Relaxed structures: Bi2Se2Te

Hydrostatic pressure was applied to Bi2Se2Te. The atoms and the lattice relaxed at each pressure.

Bi2Se2Te (R-3m), relaxed in r2SCAN+D3(BJ) (VASP):
{"group": "R-3m", "cell": {"a": 4.234, "c": 29.789}, "sites": [["Bi", "6c", 0, 0, 0.4044], ["Se", "6c", 0, 0, 0.2118], ["Te", "3a", 0, 0, 0]]}

Bi2Se2Te (R-3m), relaxed in HSE06+D3(BJ) (VASP):
{"group": "R-3m", "cell": {"a": 4.172, "c": 28.743}, "sites": [["Bi", "6c", 0, 0, 0.4059], ["Se", "6c", 0, 0, 0.2087], ["Te", "3a", 0, 0, 0]]}

Bi2Se2Te (R-3m), relaxed in BLYP+D3(BJ) (SIESTA):
{"group": "R-3m", "cell": {"a": 4.296, "c": 28.567}, "sites": [["Bi", "6c", 0, 0, 0.4072], ["Se", "6c", 0, 0, 0.2059], ["Te", "3a", 0, 0, 0]]}

Bi2Se2Te (R-3m), at 1.5 GPa, relaxed in r2SCAN+D3(BJ) (VASP):
{"group": "R-3m", "cell": {"a": 4.201, "c": 29.077}, "sites": [["Bi", "6c", 0, 0, 0.4056], ["Se", "6c", 0, 0, 0.2092], ["Te", "3a", 0, 0, 0]]}

Bi2Se2Te (R-3m), at 1.5 GPa, relaxed in rev-vdW-DF2 (VASP):
{"group": "R-3m", "cell": {"a": 4.227, "c": 28.749}, "sites": [["Bi", "6c", 0, 0, 0.4066], ["Se", "6c", 0, 0, 0.2066], ["Te", "3a", 0, 0, 0]]}

Bi2Se2Te (R-3m), at 1.5 GPa, relaxed in r2SCAN+rVV10 (VASP):
{"group": "R-3m", "cell": {"a": 4.207, "c": 29.12}, "sites": [["Bi", "6c", 0, 0, 0.4056], ["Se", "6c", 0, 0, 0.2091], ["Te", "3a", 0, 0, 0]]}

Bi2Se2Te (R-3m), at 1.5 GPa, relaxed in HSE06+D3(BJ) (VASP):
{"group": "R-3m", "cell": {"a": 4.14, "c": 28.29}, "sites": [["Bi", "6c", 0, 0, 0.4066], ["Se", "6c", 0, 0, 0.207], ["Te", "3a", 0, 0, 0]]}

Bi2Se2Te (R-3m), at 1.5 GPa, relaxed in BLYP+D3(BJ) (SIESTA):
{"group": "R-3m", "cell": {"a": 4.26, "c": 28.229}, "sites": [["Bi", "6c", 0, 0, 0.4074], ["Se", "6c", 0, 0, 0.205], ["Te", "3a", 0, 0, 0]]}

Bi2Se2Te (R-3m), at 3 GPa, relaxed in r2SCAN+D3(BJ) (VASP):
{"group": "R-3m", "cell": {"a": 4.171, "c": 28.63}, "sites": [["Bi", "6c", 0, 0, 0.4063], ["Se", "6c", 0, 0, 0.2076], ["Te", "3a", 0, 0, 0]]}

Bi2Se2Te (R-3m), at 3 GPa, relaxed in rev-vdW-DF2 (VASP):
{"group": "R-3m", "cell": {"a": 4.192, "c": 28.395}, "sites": [["Bi", "6c", 0, 0, 0.4071], ["Se", "6c", 0, 0, 0.2053], ["Te", "3a", 0, 0, 0]]}

Bi2Se2Te (R-3m), at 3 GPa, relaxed in r2SCAN+rVV10 (VASP):
{"group": "R-3m", "cell": {"a": 4.177, "c": 28.673}, "sites": [["Bi", "6c", 0, 0, 0.4063], ["Se", "6c", 0, 0, 0.2075], ["Te", "3a", 0, 0, 0]]}

Bi2Se2Te (R-3m), at 3 GPa, relaxed in HSE06+D3(BJ) (VASP):
{"group": "R-3m", "cell": {"a": 4.11, "c": 27.97}, "sites": [["Bi", "6c", 0, 0, 0.4071], ["Se", "6c", 0, 0, 0.2057], ["Te", "3a", 0, 0, 0]]}

Bi2Se2Te (R-3m), at 3 GPa, relaxed in BLYP+D3(BJ) (SIESTA):
{"group": "R-3m", "cell": {"a": 4.226, "c": 27.976}, "sites": [["Bi", "6c", 0, 0, 0.4076], ["Se", "6c", 0, 0, 0.2042], ["Te", "3a", 0, 0, 0]]}

Bi2Se2Te (R-3m), at 6 GPa, relaxed in r2SCAN+D3(BJ) (VASP):
{"group": "R-3m", "cell": {"a": 4.115, "c": 28.053}, "sites": [["Bi", "6c", 0, 0, 0.407], ["Se", "6c", 0, 0, 0.2055], ["Te", "3a", 0, 0, 0]]}

Bi2Se2Te (R-3m), at 6 GPa, relaxed in rev-vdW-DF2 (VASP):
{"group": "R-3m", "cell": {"a": 4.129, "c": 27.924}, "sites": [["Bi", "6c", 0, 0, 0.4076], ["Se", "6c", 0, 0, 0.2035], ["Te", "3a", 0, 0, 0]]}

Bi2Se2Te (R-3m), at 6 GPa, relaxed in r2SCAN+rVV10 (VASP):
{"group": "R-3m", "cell": {"a": 4.121, "c": 28.102}, "sites": [["Bi", "6c", 0, 0, 0.407], ["Se", "6c", 0, 0, 0.2055], ["Te", "3a", 0, 0, 0]]}

Bi2Se2Te (R-3m), at 6 GPa, relaxed in HSE06+D3(BJ) (VASP):
{"group": "R-3m", "cell": {"a": 4.056, "c": 27.544}, "sites": [["Bi", "6c", 0, 0, 0.4076], ["Se", "6c", 0, 0, 0.204], ["Te", "3a", 0, 0, 0]]}

Bi2Se2Te (R-3m), at 6 GPa, relaxed in BLYP+D3(BJ) (SIESTA):
{"group": "R-3m", "cell": {"a": 4.166, "c": 27.62}, "sites": [["Bi", "6c", 0, 0, 0.4077], ["Se", "6c", 0, 0, 0.2032], ["Te", "3a", 0, 0, 0]]}
